Relaxed structures: MoC

In MoC, one Mo atom in 18 was replaced by Sn, Sb or Au. All runs used one cell of 36 atoms, in which the atoms and the lattice relaxed.

MoC (P-6m2), relaxed in vdW-DF3-opt2 (Quantum ESPRESSO):
{"group": "P-6m2", "cell": {"a": 2.907, "c": 2.823}, "sites": [["C", "1d", "1/3", "2/3", 0.5], ["Mo", "1a", 0, 0, 0]]}

Sn substituting for Mo in MoC (P-6m2), 1 in 18, relaxed in r2SCAN (our DFT code):
{"group": "R3m", "cell": {"a": 8.789, "c": 16.945}, "sites": [["C", "9b", 0.0962, 0.5481, 0.5879], ["C", "9b", 0.0962, 0.5481, 0.4126], ["C", "9b", 0.1105, 0.2209, 0.4171], ["C", "9b", 0.1109, 0.2217, 0.5833], ["C", "9b", 0.1109, 0.2218, 0.2491], ["C", "9b", 0.111, 0.5555, 0.7501], ["Mo", "3a", 0, 0, 0.1663], ["Mo", "3a", 0, 0, 0.3329], ["Mo", "3a", 0, 0, 0.5003], ["Mo", "3a", 0, 0, 0.6677], ["Mo", "3a", 0, 0, 0.9996], ["Mo", "18c", 0.0015, 0.3342, 0], ["Mo", "18c", 0.0039, 0.3337, 0.1666], ["Sn", "3a", 0, 0, 0.8334]]}

Sn substituting for Mo in MoC (P-6m2), 1 in 18, relaxed in PBEsol (our DFT code):
{"group": "R3m", "cell": {"a": 8.73, "c": 16.869}, "sites": [["C", "9b", 0.0953, 0.5477, 0.0794], ["C", "9b", 0.0953, 0.5477, 0.2544], ["C", "9b", 0.1104, 0.2208, 0.0838], ["C", "9b", 0.1108, 0.2215, 0.9159], ["C", "9b", 0.1108, 0.2217, 0.2501], ["C", "9b", 0.111, 0.2221, 0.7499], ["Mo", "3a", 0, 0, 0.167], ["Mo", "3a", 0, 0, 0.3345], ["Mo", "3a", 0, 0, 0.666], ["Mo", "3a", 0, 0, 0.8329], ["Mo", "3a", 0, 0, 0.9996], ["Mo", "18c", 0.0015, 0.3343, 0.6667], ["Mo", "18c", 0.0039, 0.3336, 0.8333], ["Sn", "3a", 0, 0, 0.5001]]}

Sn substituting for Mo in MoC (P-6m2), 1 in 18, relaxed in vdW-DF3-opt2 (Quantum ESPRESSO):
{"group": "R3m", "cell": {"a": 8.782, "c": 16.977}, "sites": [["C", "9b", 0.095, 0.5475, 0.0793], ["C", "9b", 0.095, 0.5475, 0.2545], ["C", "9b", 0.1104, 0.2208, 0.0838], ["C", "9b", 0.1108, 0.2215, 0.9159], ["C", "9b", 0.1108, 0.2216, 0.2501], ["C", "9b", 0.111, 0.2221, 0.7499], ["Mo", "3a", 0, 0, 0.167], ["Mo", "3a", 0, 0, 0.3345], ["Mo", "3a", 0, 0, 0.6661], ["Mo", "3a", 0, 0, 0.8329], ["Mo", "3a", 0, 0, 0.9997], ["Mo", "18c", 0.0015, 0.3344, 0.6667], ["Mo", "18c", 0.004, 0.3336, 0.8333], ["Sn", "3a", 0, 0, 0.5001]]}

Sn substituting for Mo in MoC (P-6m2), 1 in 18, relaxed in HSE06 (our DFT code):
{"group": "R3m", "cell": {"a": 8.721, "c": 16.846}, "sites": [["C", "9b", 0.0953, 0.5477, 0.588], ["C", "9b", 0.0955, 0.5478, 0.4125], ["C", "9b", 0.1104, 0.2208, 0.4172], ["C", "9b", 0.1108, 0.2216, 0.5833], ["C", "9b", 0.1109, 0.2218, 0.249], ["C", "9b", 0.1111, 0.2221, 0.0834], ["Mo", "3a", 0, 0, 0.1663], ["Mo", "3a", 0, 0, 0.3329], ["Mo", "3a", 0, 0, 0.5003], ["Mo", "3a", 0, 0, 0.668], ["Mo", "3a", 0, 0, 0.9994], ["Mo", "18c", 0.0015, 0.3343, 0], ["Mo", "18c", 0.0038, 0.3336, 0.1666], ["Sn", "3a", 0, 0, 0.8335]]}

Sb substituting for Mo in MoC (P-6m2), 1 in 18, relaxed in r2SCAN (our DFT code):
{"group": "R3m", "cell": {"a": 8.773, "c": 17.0}, "sites": [["C", "9b", 0.0998, 0.5499, 0.0782], ["C", "9b", 0.1002, 0.5501, 0.2555], ["C", "9b", 0.1105, 0.2211, 0.0838], ["C", "9b", 0.1106, 0.5553, 0.4173], ["C", "9b", 0.111, 0.5555, 0.9161], ["C", "9b", 0.111, 0.222, 0.9159], ["Mo", "3a", 0, 0, 0.1666], ["Mo", "3a", 0, 0, 0.3325], ["Mo", "3a", 0, 0, 0.668], ["Mo", "3a", 0, 0, 0.8335], ["Mo", "3a", 0, 0, 0.9997], ["Mo", "18c", 0.0012, 0.3341, 0.6667], ["Mo", "18c", 0.0032, 0.3337, 0.8333], ["Sb", "3a", 0, 0, 0.5001]]}

Sb substituting for Mo in MoC (P-6m2), 1 in 18, relaxed in PBEsol (our DFT code):
{"group": "R3m", "cell": {"a": 8.717, "c": 16.919}, "sites": [["C", "9b", 0.0987, 0.5493, 0.0785], ["C", "9b", 0.099, 0.5495, 0.2551], ["C", "9b", 0.1105, 0.221, 0.0837], ["C", "9b", 0.1108, 0.5554, 0.4171], ["C", "9b", 0.1109, 0.2218, 0.916], ["C", "9b", 0.111, 0.5555, 0.9163], ["Mo", "3a", 0, 0, 0.1667], ["Mo", "3a", 0, 0, 0.3328], ["Mo", "3a", 0, 0, 0.6676], ["Mo", "3a", 0, 0, 0.8334], ["Mo", "3a", 0, 0, 0.9998], ["Mo", "18c", 0.0013, 0.3343, 0.6667], ["Mo", "18c", 0.0034, 0.3338, 0.8333], ["Sb", "3a", 0, 0, 0.5001]]}

Sb substituting for Mo in MoC (P-6m2), 1 in 18, relaxed in vdW-DF3-opt2 (Quantum ESPRESSO):
{"group": "R3m", "cell": {"a": 8.768, "c": 17.031}, "sites": [["C", "9b", 0.0983, 0.5492, 0.0782], ["C", "9b", 0.0986, 0.5493, 0.2554], ["C", "9b", 0.1105, 0.221, 0.0837], ["C", "9b", 0.1108, 0.5554, 0.4171], ["C", "9b", 0.1109, 0.2218, 0.9159], ["C", "9b", 0.1111, 0.5555, 0.9163], ["Mo", "3a", 0, 0, 0.1667], ["Mo", "3a", 0, 0, 0.3326], ["Mo", "3a", 0, 0, 0.6678], ["Mo", "3a", 0, 0, 0.8334], ["Mo", "3a", 0, 0, 0.9998], ["Mo", "18c", 0.0013, 0.3344, 0.6667], ["Mo", "18c", 0.0034, 0.3337, 0.8333], ["Sb", "3a", 0, 0, 0.5001]]}

Sb substituting for Mo in MoC (P-6m2), 1 in 18, relaxed in HSE06 (our DFT code):
{"group": "R3m", "cell": {"a": 8.7, "c": 16.918}, "sites": [["C", "9b", 0.1006, 0.5503, 0.0778], ["C", "9b", 0.101, 0.5505, 0.2559], ["C", "9b", 0.1105, 0.5553, 0.4174], ["C", "9b", 0.1105, 0.2211, 0.0839], ["C", "9b", 0.1108, 0.5554, 0.916], ["C", "9b", 0.111, 0.222, 0.9158], ["Mo", "3a", 0, 0, 0.1664], ["Mo", "3a", 0, 0, 0.3322], ["Mo", "3a", 0, 0, 0.6683], ["Mo", "3a", 0, 0, 0.8336], ["Mo", "3a", 0, 0, 0.9998], ["Mo", "18c", 0.0011, 0.334, 0.6666], ["Mo", "18c", 0.0024, 0.3333, 0.8333], ["Sb", "3a", 0, 0, 0.5001]]}

Au substituting for Mo in MoC (P-6m2), 1 in 18, relaxed in r2SCAN (our DFT code):
{"group": "R3m", "cell": {"a": 8.769, "c": 16.925}, "sites": [["Au", "3a", 0, 0, 0.5007], ["C", "9b", 0.0939, 0.5469, 0.0795], ["C", "9b", 0.0946, 0.5473, 0.2542], ["C", "9b", 0.1098, 0.5549, 0.5818], ["C", "9b", 0.1102, 0.5551, 0.4167], ["C", "9b", 0.1104, 0.2207, 0.0838], ["C", "9b", 0.1104, 0.2207, 0.2503], ["Mo", "3a", 0, 0, 0.1671], ["Mo", "3a", 0, 0, 0.3355], ["Mo", "3a", 0, 0, 0.6655], ["Mo", "3a", 0, 0, 0.833], ["Mo", "3a", 0, 0, 0.9997], ["Mo", "18c", 0.0012, 0.3343, 0.6666], ["Mo", "18c", 0.0022, 0.3349, 0.5]]}

Au substituting for Mo in MoC (P-6m2), 1 in 18, relaxed in PBEsol (our DFT code):
{"group": "R3m", "cell": {"a": 8.707, "c": 16.852}, "sites": [["Au", "3a", 0, 0, 0.834], ["C", "9b", 0.0944, 0.5472, 0.4131], ["C", "9b", 0.0951, 0.5475, 0.5872], ["C", "9b", 0.11, 0.555, 0.9154], ["C", "9b", 0.1103, 0.2206, 0.4171], ["C", "9b", 0.1103, 0.2206, 0.5837], ["C", "9b", 0.1105, 0.5553, 0.75], ["Mo", "3a", 0, 0, 0.1664], ["Mo", "3a", 0, 0, 0.333], ["Mo", "3a", 0, 0, 0.5004], ["Mo", "3a", 0, 0, 0.6687], ["Mo", "3a", 0, 0, 0.9989], ["Mo", "18c", 0.001, 0.3343, 0.9999], ["Mo", "18c", 0.0018, 0.3346, 0.8333]]}

Au substituting for Mo in MoC (P-6m2), 1 in 18, relaxed in vdW-DF3-opt2 (Quantum ESPRESSO):
{"group": "R3m", "cell": {"a": 8.758, "c": 16.957}, "sites": [["Au", "3a", 0, 0, 0.834], ["C", "9b", 0.094, 0.547, 0.413], ["C", "9b", 0.0947, 0.5473, 0.5873], ["C", "9b", 0.11, 0.555, 0.9153], ["C", "9b", 0.1103, 0.2206, 0.4171], ["C", "9b", 0.1103, 0.2207, 0.5837], ["C", "9b", 0.1104, 0.5552, 0.75], ["Mo", "3a", 0, 0, 0.1663], ["Mo", "3a", 0, 0, 0.333], ["Mo", "3a", 0, 0, 0.5004], ["Mo", "3a", 0, 0, 0.6688], ["Mo", "3a", 0, 0, 0.9989], ["Mo", "18c", 0.0011, 0.3343, 0.9999], ["Mo", "18c", 0.0019, 0.3346, 0.8333]]}

Au substituting for Mo in MoC (P-6m2), 1 in 18, relaxed in HSE06 (our DFT code):
{"group": "R3m", "cell": {"a": 8.703, "c": 16.825}, "sites": [["Au", "3a", 0, 0, 0.501], ["C", "9b", 0.0933, 0.5466, 0.0793], ["C", "9b", 0.0941, 0.547, 0.2544], ["C", "9b", 0.1096, 0.5548, 0.5816], ["C", "9b", 0.1097, 0.5549, 0.4167], ["C", "9b", 0.1103, 0.2205, 0.2503], ["C", "9b", 0.1103, 0.2206, 0.0838], ["Mo", "3a", 0, 0, 0.1671], ["Mo", "3a", 0, 0, 0.336], ["Mo", "3a", 0, 0, 0.6656], ["Mo", "3a", 0, 0, 0.833], ["Mo", "3a", 0, 0, 0.9995], ["Mo", "18c", 0.0013, 0.3343, 0.6666], ["Mo", "18c", 0.0024, 0.3346, 0.5]]}
